Relaxed structures: MoRh

In MoRh, every Mo atom was replaced by Ta or W. Each began in the structure of MoRh, and the atoms and the lattice relaxed within its symmetry.

MoRh (Pmma), relaxed in PBEsol+SOC (our DFT code):
{"group": "Pmma", "cell": {"a": 4.385, "b": 2.719, "c": 4.78}, "sites": [["Mo", "2e", 0.25, 0, 0.8292], ["Rh", "2f", 0.25, 0.5, 0.327]]}

MoRh (Pmma), relaxed in vdW-DF3-opt1 (Quantum ESPRESSO):
{"group": "Pmma", "cell": {"a": 4.4, "b": 2.728, "c": 4.798}, "sites": [["Mo", "2e", 0.25, 0, 0.8296], ["Rh", "2f", 0.25, 0.5, 0.3269]]}

MoRh (Pmma), relaxed in HSE06 (our DFT code):
{"group": "Pmma", "cell": {"a": 4.382, "b": 2.709, "c": 4.792}, "sites": [["Mo", "2e", 0.25, 0, 0.8291], ["Rh", "2f", 0.25, 0.5, 0.3262]]}

MoRh (Pmma), relaxed in HISS (our DFT code):
{"group": "Pmma", "cell": {"a": 4.367, "b": 2.697, "c": 4.783}, "sites": [["Mo", "2e", 0.25, 0, 0.8291], ["Rh", "2f", 0.25, 0.5, 0.3265]]}

MoRh (Pmma), relaxed in WC (SIESTA):
{"group": "Pmma", "cell": {"a": 4.402, "b": 2.731, "c": 4.799}, "sites": [["Mo", "2e", 0.25, 0, 0.8293], ["Rh", "2f", 0.25, 0.5, 0.327]]}

TaRh (Pmma), unstable to distortion according to a learned potential, relaxed in PBEsol (VASP):
{"group": "Pmma", "cell": {"a": 4.562, "b": 2.81, "c": 4.828}, "sites": [["Rh", "2f", 0.25, 0.5, 0.3088], ["Ta", "2e", 0.25, 0, 0.799]]}

TaRh (Pmma), unstable to distortion according to a learned potential, relaxed in PBEsol+SOC (our DFT code):
{"group": "Pmma", "cell": {"a": 4.559, "b": 2.812, "c": 4.823}, "sites": [["Rh", "2f", 0.25, 0.5, 0.3089], ["Ta", "2e", 0.25, 0, 0.7988]]}

TaRh (Pmma), unstable to distortion according to a learned potential, relaxed in HISS (our DFT code):
{"group": "Pmma", "cell": {"a": 4.578, "b": 2.792, "c": 4.861}, "sites": [["Rh", "2f", 0.25, 0.5, 0.3103], ["Ta", "2e", 0.25, 0, 0.7926]]}

TaRh (Pmma), unstable to distortion according to a learned potential, relaxed in WC (SIESTA):
{"group": "Pmma", "cell": {"a": 4.574, "b": 2.818, "c": 4.839}, "sites": [["Rh", "2f", 0.25, 0.5, 0.3085], ["Ta", "2e", 0.25, 0, 0.7992]]}

WRh (Pmma), relaxed in PBEsol (VASP):
{"group": "Pmma", "cell": {"a": 4.412, "b": 2.735, "c": 4.793}, "sites": [["Rh", "2f", 0.25, 0.5, 0.326], ["W", "2e", 0.25, 0, 0.8269]]}

WRh (Pmma), relaxed in PBEsol+SOC (our DFT code):
{"group": "Pmma", "cell": {"a": 4.408, "b": 2.736, "c": 4.789}, "sites": [["Rh", "2f", 0.25, 0.5, 0.3257], ["W", "2e", 0.25, 0, 0.8267]]}

WRh (Pmma), relaxed in vdW-DF3-opt1 (Quantum ESPRESSO):
{"group": "Pmma", "cell": {"a": 4.423, "b": 2.742, "c": 4.811}, "sites": [["Rh", "2f", 0.25, 0.5, 0.3261], ["W", "2e", 0.25, 0, 0.8274]]}

WRh (Pmma), relaxed in HSE06 (our DFT code):
{"group": "Pmma", "cell": {"a": 4.421, "b": 2.732, "c": 4.784}, "sites": [["Rh", "2f", 0.25, 0.5, 0.3237], ["W", "2e", 0.25, 0, 0.8254]]}

WRh (Pmma), relaxed in HISS (our DFT code):
{"group": "Pmma", "cell": {"a": 4.41, "b": 2.721, "c": 4.77}, "sites": [["Rh", "2f", 0.25, 0.5, 0.3237], ["W", "2e", 0.25, 0, 0.8247]]}

WRh (Pmma), relaxed in WC (SIESTA):
{"group": "Pmma", "cell": {"a": 4.426, "b": 2.744, "c": 4.809}, "sites": [["Rh", "2f", 0.25, 0.5, 0.3261], ["W", "2e", 0.25, 0, 0.8272]]}

TaRh (Pmma), held on the lattice of MoRh, relaxed in PBEsol (VASP):
{"group": "Pmma", "cell": {"a": 4.387, "b": 2.719, "c": 4.781}, "sites": [["Rh", "2f", 0.25, 0.5, 0.3134], ["Ta", "2e", 0.25, 0, 0.8058]]}

TaRh (Pmma), held on the lattice of MoRh, relaxed in PBEsol+SOC (our DFT code):
{"group": "Pmma", "cell": {"a": 4.385, "b": 2.719, "c": 4.78}, "sites": [["Rh", "2f", 0.25, 0.5, 0.3134], ["Ta", "2e", 0.25, 0, 0.8058]]}

TaRh (Pmma), held on the lattice of MoRh, relaxed in r2SCAN (our DFT code):
{"group": "Pmma", "cell": {"a": 4.408, "b": 2.731, "c": 4.811}, "sites": [["Rh", "2f", 0.25, 0.5, 0.3121], ["Ta", "2e", 0.25, 0, 0.8028]]}

TaRh (Pmma), held on the lattice of MoRh, relaxed in HSE06 (our DFT code):
{"group": "Pmma", "cell": {"a": 4.382, "b": 2.709, "c": 4.792}, "sites": [["Rh", "2f", 0.25, 0.5, 0.3126], ["Ta", "2e", 0.25, 0, 0.8011]]}

TaRh (Pmma), held on the lattice of MoRh, relaxed in HISS (our DFT code):
{"group": "Pmma", "cell": {"a": 4.367, "b": 2.697, "c": 4.783}, "sites": [["Rh", "2f", 0.25, 0.5, 0.3129], ["Ta", "2e", 0.25, 0, 0.7997]]}

TaRh (Pmma), held on the lattice of MoRh, relaxed in WC (SIESTA):
{"group": "Pmma", "cell": {"a": 4.402, "b": 2.731, "c": 4.799}, "sites": [["Rh", "2f", 0.25, 0.5, 0.313], ["Ta", "2e", 0.25, 0, 0.8057]]}
